Relaxed structures: SiGe

Films of SiGe with (11-20) faces were cut to different thicknesses. Hydrogen caps every broken bond. Indices refer to the conventional cell of the ordered crystal (R3m). On the cubic axes of the simpler crystal in which Si and Ge aren't told apart, (11-20) is of the type {110}. The in-plane lattice was held at the bulk's, and all atoms relaxed.

SiGe (R3m), relaxed in PBE (GPAW):
{"group": "R3m", "cell": {"a": 7.933, "c": 9.725}, "sites": [["Ge", "3a", 0, 0, 0.4969], ["Ge", "9b", 0.1687, 0.3374, 0.5844], ["Si", "3a", 0, 0, 0.2469], ["Si", "9b", 0.1688, 0.3375, 0.8343]]}

The (11-20) surface of SiGe (R3m), 6.0 Å film, hydrogen-capped, relaxed in PBE (GPAW):
20
Lattice="7.9377 0 0 -0.0048 5.6111 0 0 0 19.5451" pbc="T T F"
H 7.873 1.938 6.499
H 2.04 5.113 6.541
H 4.029 1.977 6.593
H 5.891 5.078 6.636
Si 3.999 2.825 7.837
Ge 7.902 2.832 7.785
Ge 2.013 4.192 7.808
Si 5.917 4.201 7.862
Ge -0.001 1.372 9.772
Ge 3.968 1.372 9.773
Si 1.979 5.588 9.771
Si 5.948 5.588 9.774
Si 0.031 2.825 11.708
Si 1.949 4.201 11.683
Ge 5.982 4.192 11.737
Ge 3.933 2.832 11.76
H 1.922 5.078 12.909
H 3.904 1.938 13.046
H 0.06 1.977 12.952
H 6.009 5.113 13.004

The (11-20) surface of SiGe (R3m), 9.9 Å film, hydrogen-capped, relaxed in PBE (GPAW):
28
Lattice="7.9377 0 0 -0.0048 5.6111 0 0 0 23.5119" pbc="T T F"
H 7.882 1.933 6.501
H 4.02 2.006 6.562
H 2.033 5.143 6.579
H 5.897 5.072 6.634
Si 3.995 2.83 7.824
Ge 7.906 2.83 7.787
Ge 2.009 4.196 7.829
Si 5.921 4.198 7.862
Ge 0.005 1.382 9.786
Ge 3.962 1.363 9.75
Si 1.973 5.576 9.808
Si 5.954 5.593 9.772
Si 0.025 2.811 11.756
Ge 3.94 2.809 11.756
Si 1.954 4.213 11.756
Ge 5.977 4.212 11.756
Ge 0.005 1.382 13.726
Si 1.973 5.576 13.704
Si 5.954 5.593 13.74
Ge 3.962 1.363 13.762
Si 5.921 4.198 15.65
Si 3.995 2.83 15.688
Ge 7.906 2.83 15.725
Ge 2.009 4.196 15.683
H 4.02 2.006 16.95
H 2.033 5.143 16.933
H 5.897 5.072 16.878
H 7.882 1.933 17.01

The (11-20) surface of SiGe (R3m), 13.9 Å film, hydrogen-capped, relaxed in PBE (GPAW):
36
Lattice="7.9377 0 0 -0.0048 5.6111 0 0 0 27.4788" pbc="T T F"
H 7.878 1.943 6.49
H 4.024 2.011 6.56
H 2.037 5.147 6.582
H 5.893 5.082 6.647
Si 3.996 2.831 7.824
Ge 7.905 2.833 7.78
Ge 2.01 4.197 7.83
Si 5.921 4.2 7.87
Ge 3.962 1.362 9.749
Ge 0.006 1.385 9.779
Si 1.972 5.576 9.81
Si 5.955 5.595 9.782
Si 0.023 2.813 11.749
Ge 3.941 2.811 11.753
Si 1.955 4.214 11.761
Ge 5.976 4.214 11.77
Ge -0.001 1.375 13.712
Si 1.979 5.583 13.71
Ge 3.968 1.375 13.767
Si 5.948 5.583 13.769
Si 3.992 2.813 15.73
Ge 7.91 2.811 15.726
Ge 2.007 4.214 15.709
Si 5.924 4.214 15.718
Ge 3.974 1.385 17.7
Ge 7.931 1.362 17.73
Si 1.986 5.595 17.697
Si 5.941 5.577 17.669
Si 1.952 4.2 19.609
Ge 5.979 4.197 19.649
Si 0.027 2.831 19.655
Ge 3.936 2.833 19.699
H 1.924 5.082 20.832
H 0.055 2.011 20.919
H 6.006 5.147 20.897
H 3.909 1.943 20.989
